Relaxed structures: AuCuO

In AuCuO, one Au atom in 8 was replaced by Zn, Hg or Pb. All runs used one cell of 24 atoms, in which the atoms and the lattice relaxed.

Zn substituting for Au in AuCuO (Cmme), 1 in 8, relaxed in LDA (VASP) (doubtful):
{"group": "C2/m", "cell": {"a": 8.396, "b": 11.432, "c": 7.592, "beta": 112.61}, "sites": [["Au", "2b", 0, 0.5, 0], ["Au", "4f", 0.25, 0.25, 0.5], ["Au", "4g", 0, 0.2431, 0], ["Au", "4i", 0.2395, 0, 0.4892], ["Cu", "8j", 0.1272, 0.1263, 0.7476], ["Cu", "8j", 0.1362, 0.3755, 0.7595], ["O", "4i", 0.2177, 0, 0.2078], ["O", "4i", 0.2344, 0.5, 0.2279], ["O", "8j", 0.0115, 0.2523, 0.2742], ["Zn", "2a", 0, 0, 0]]}

Hg substituting for Au in AuCuO (Cmme), 1 in 8, relaxed in LDA (VASP) (doubtful):
{"group": "C2/m", "cell": {"a": 8.634, "b": 11.315, "c": 7.621, "beta": 110.38}, "sites": [["Au", "2b", 0, 0.5, 0], ["Au", "4f", 0.25, 0.25, 0.5], ["Au", "4g", 0, 0.2474, 0], ["Au", "4i", 0.2262, 0.5, 0.4736], ["Cu", "8j", 0.0989, 0.3736, 0.7235], ["Cu", "8j", 0.1265, 0.1243, 0.7558], ["Hg", "2a", 0, 0, 0], ["O", "4i", 0.2301, 0.5, 0.2064], ["O", "4i", 0.2303, 0.5, 0.7387], ["O", "8j", 0.0248, 0.2429, 0.2777]]}

Pb substituting for Au in AuCuO (Cmme), 1 in 8, relaxed in LDA (VASP) (doubtful):
{"group": "C2/m", "cell": {"a": 8.589, "b": 11.658, "c": 7.633, "beta": 112.2}, "sites": [["Au", "2b", 0, 0.5, 0], ["Au", "4f", 0.25, 0.25, 0.5], ["Au", "4g", 0, 0.2539, 0], ["Au", "4i", 0.2372, 0.5, 0.4804], ["Cu", "8j", 0.0982, 0.3775, 0.7245], ["Cu", "8j", 0.1227, 0.1274, 0.7411], ["O", "4i", 0.2326, 0.5, 0.7433], ["O", "4i", 0.2427, 0.5, 0.2136], ["O", "8j", 0.0197, 0.2473, 0.2754], ["Pb", "2a", 0, 0, 0]]}
